Relaxed structures: RhAl

In RhAl, a fraction x of the Rh atoms was replaced by Pt. Every composition used one cell of 8 atoms with 4 of these sites, and the atoms and the lattice relaxed.

RhAl (Pm-3m), relaxed in SOGGA (VASP):
{"group": "Pm-3m", "cell": {"a": 2.966}, "sites": [["Al", "1b", 0.5, 0.5, 0.5], ["Rh", "1a", 0, 0, 0]]}

RhAl (Pm-3m), relaxed in rVV10 (Quantum ESPRESSO):
{"group": "Pm-3m", "cell": {"a": 3.019}, "sites": [["Al", "1b", 0.5, 0.5, 0.5], ["Rh", "1a", 0, 0, 0]]}

RhAl (Pm-3m), relaxed in SCAN (VASP):
{"group": "Pm-3m", "cell": {"a": 2.961}, "sites": [["Al", "1b", 0.5, 0.5, 0.5], ["Rh", "1a", 0, 0, 0]]}

PtRh3Al4 (Im-3m), relaxed in PBEsol (VASP):
{"group": "Im-3m", "cell": {"a": 5.991}, "sites": [["Al", "8c", 0.25, 0.25, 0.25], ["Pt", "2a", 0, 0, 0], ["Rh", "6b", 0, 0, 0.5]]}

PtRh3Al4 (Im-3m), relaxed in SOGGA (VASP):
{"group": "Im-3m", "cell": {"a": 5.978}, "sites": [["Al", "8c", 0.25, 0.25, 0.25], ["Pt", "2a", 0, 0, 0], ["Rh", "6b", 0, 0, 0.5]]}

PtRh3Al4 (Im-3m), relaxed in SCAN (VASP):
{"group": "Im-3m", "cell": {"a": 5.958}, "sites": [["Al", "8c", 0.25, 0.25, 0.25], ["Pt", "2a", 0, 0, 0], ["Rh", "6b", 0, 0, 0.5]]}

RhPtAl2 (P4/mmm), relaxed in r2SCAN (VASP):
{"group": "P4/mmm", "cell": {"a": 4.055, "c": 3.356}, "sites": [["Al", "2e", 0, 0.5, 0.5], ["Pt", "1c", 0.5, 0.5, 0], ["Rh", "1a", 0, 0, 0]]}

RhPtAl2 (P4/mmm), relaxed in SOGGA (VASP):
{"group": "P4/mmm", "cell": {"a": 4.03, "c": 3.353}, "sites": [["Al", "2e", 0, 0.5, 0.5], ["Pt", "1c", 0.5, 0.5, 0], ["Rh", "1a", 0, 0, 0]]}

RhPtAl2 (P4/mmm), relaxed in rVV10 (Quantum ESPRESSO):
{"group": "P4/mmm", "cell": {"a": 4.109, "c": 3.406}, "sites": [["Al", "2e", 0, 0.5, 0.5], ["Pt", "1c", 0.5, 0.5, 0], ["Rh", "1a", 0, 0, 0]]}

RhPtAl2 (P4/mmm), relaxed in SCAN (VASP):
{"group": "P4/mmm", "cell": {"a": 4.02, "c": 3.321}, "sites": [["Al", "2e", 0, 0.5, 0.5], ["Pt", "1c", 0.5, 0.5, 0], ["Rh", "1a", 0, 0, 0]]}

Pt3RhAl4 (Im-3m), unstable to distortion according to a learned potential, relaxed in PBEsol (VASP):
{"group": "Im-3m", "cell": {"a": 6.08}, "sites": [["Al", "8c", 0.25, 0.25, 0.25], ["Pt", "6b", 0, 0, 0.5], ["Rh", "2a", 0, 0, 0]]}

Pt3RhAl4 (Im-3m), unstable to distortion according to a learned potential, relaxed in SOGGA (VASP):
{"group": "Im-3m", "cell": {"a": 6.065}, "sites": [["Al", "8c", 0.25, 0.25, 0.25], ["Pt", "6b", 0, 0, 0.5], ["Rh", "2a", 0, 0, 0]]}

Pt3RhAl4 (Im-3m), unstable to distortion according to a learned potential, relaxed in SCAN (VASP):
{"group": "Im-3m", "cell": {"a": 6.028}, "sites": [["Al", "8c", 0.25, 0.25, 0.25], ["Pt", "6b", 0, 0, 0.5], ["Rh", "2a", 0, 0, 0]]}

PtAl (Pm-3m), relaxed in SOGGA (VASP):
{"group": "Pm-3m", "cell": {"a": 3.052}, "sites": [["Al", "1b", 0.5, 0.5, 0.5], ["Pt", "1a", 0, 0, 0]]}

PtAl (Pm-3m), relaxed in rVV10 (Quantum ESPRESSO):
{"group": "Pm-3m", "cell": {"a": 3.108}, "sites": [["Al", "1b", 0.5, 0.5, 0.5], ["Pt", "1a", 0, 0, 0]]}
